Relaxed structures: Be2Br3Cl

Superlattices of Be2Br3Cl and Be2IBr3 were built with (100) interfaces. Each has n planes of Cl and then n of I, and n was varied. Indices refer to the conventional cell of the ordered crystal (Cm). Each stands free: its atoms and lattice relaxed, so the two kinds of layer share one in-plane lattice. The two pure crystals are given unstrained, in the same structure.

Be4IBr6Cl (Pm), 1 + 1 superlattice, relaxed in rev-vdW-DF2 (VASP):
{"group": "Pm", "cell": {"a": 5.527, "b": 5.55, "c": 10.439, "beta": 90.14}, "sites": [["Be", "2c", 0.0072, 0.2459, 0.9904], ["Be", "2c", 0.4935, 0.2458, 0.5091], ["Br", "1a", 0.2328, 0, 0.1043], ["Br", "1a", 0.7162, 0, 0.3922], ["Br", "1a", 0.7928, 0, 0.8707], ["Br", "1b", 0.2176, 0.5, 0.8747], ["Br", "1b", 0.2692, 0.5, 0.398], ["Br", "1b", 0.7092, 0.5, 0.6243], ["Cl", "1a", 0.3005, 0, 0.6118], ["I", "1b", 0.7604, 0.5, 0.125]]}

Be4IBr6Cl (Pm), 2 + 2 superlattice, relaxed in r2SCAN+D3(BJ) (VASP):
{"group": "Pm", "cell": {"a": 5.59, "b": 5.536, "c": 21.055, "beta": 90.39}, "sites": [["Be", "2c", 0.0098, 0.2542, 0.4902], ["Be", "2c", 0.5003, 0.2546, 0.7497], ["Be", "2c", 0.5019, 0.2454, 0.2505], ["Be", "2c", 0.9864, 0.2458, 0.0101], ["Br", "1a", 0.1986, 0, 0.0691], ["Br", "1a", 0.2311, 0, 0.545], ["Br", "1a", 0.2819, 0, 0.3076], ["Br", "1a", 0.296, 0, 0.8072], ["Br", "1a", 0.7631, 0, 0.9542], ["Br", "1a", 0.7963, 0, 0.4334], ["Br", "1b", 0.2753, 0.5, 0.694], ["Br", "1b", 0.2909, 0.5, 0.1932], ["Br", "1b", 0.7155, 0.5, 0.808], ["Br", "1b", 0.72, 0.5, 0.3061], ["Br", "1b", 0.7807, 0.5, 0.0672], ["Br", "1b", 0.7921, 0.5, 0.548], ["Cl", "1a", 0.6926, 0, 0.2001], ["Cl", "1b", 0.1993, 0.5, 0.4396], ["I", "1a", 0.7412, 0, 0.6828], ["I", "1b", 0.2285, 0.5, 0.9434]]}

Be4IBr6Cl (Pm), 2 + 2 superlattice, relaxed in rev-vdW-DF2 (VASP):
{"group": "Pm", "cell": {"a": 5.528, "b": 5.548, "c": 20.902, "beta": 90.35}, "sites": [["Be", "2c", 0.0136, 0.246, 0.9902], ["Be", "2c", 0.498, 0.2454, 0.7495], ["Be", "2c", 0.4998, 0.2545, 0.2503], ["Be", "2c", 0.9899, 0.2542, 0.5095], ["Br", "1a", 0.2073, 0, 0.5668], ["Br", "1a", 0.2396, 0, 0.0472], ["Br", "1a", 0.7081, 0, 0.192], ["Br", "1a", 0.7221, 0, 0.6919], ["Br", "1a", 0.765, 0, 0.4539], ["Br", "1a", 0.798, 0, 0.9305], ["Br", "1b", 0.2116, 0.5, 0.451], ["Br", "1b", 0.2233, 0.5, 0.9324], ["Br", "1b", 0.2769, 0.5, 0.6931], ["Br", "1b", 0.2808, 0.5, 0.1914], ["Br", "1b", 0.7128, 0.5, 0.8074], ["Br", "1b", 0.7274, 0.5, 0.307], ["Cl", "1a", 0.3038, 0, 0.8005], ["Cl", "1b", 0.7971, 0.5, 0.5607], ["I", "1a", 0.2553, 0, 0.3177], ["I", "1b", 0.7681, 0.5, 0.0576]]}

Be2IBr3 (Cm), relaxed in r2SCAN+D3(BJ) (VASP):
{"group": "Cm", "cell": {"a": 12.114, "b": 5.64, "c": 5.687, "beta": 116.78}, "sites": [["Be", "4b", 0.0022, 0.2449, 0.0067], ["Br", "2a", 0.1124, 0.5, 0.3138], ["Br", "2a", 0.1144, 0, 0.9051], ["Br", "2a", 0.395, 0.5, 0.123], ["I", "2a", 0.3739, 0, 0.6448]]}

Be2IBr3 (Cm), relaxed in rev-vdW-DF2 (VASP):
{"group": "Cm", "cell": {"a": 11.999, "b": 5.649, "c": 5.617, "beta": 116.78}, "sites": [["Be", "4b", 0.4978, 0.255, 0.9931], ["Br", "2a", 0.107, 0, 0.8761], ["Br", "2a", 0.3842, 0.5, 0.0976], ["Br", "2a", 0.3857, 0, 0.6798], ["I", "2a", 0.1274, 0.5, 0.3603]]}
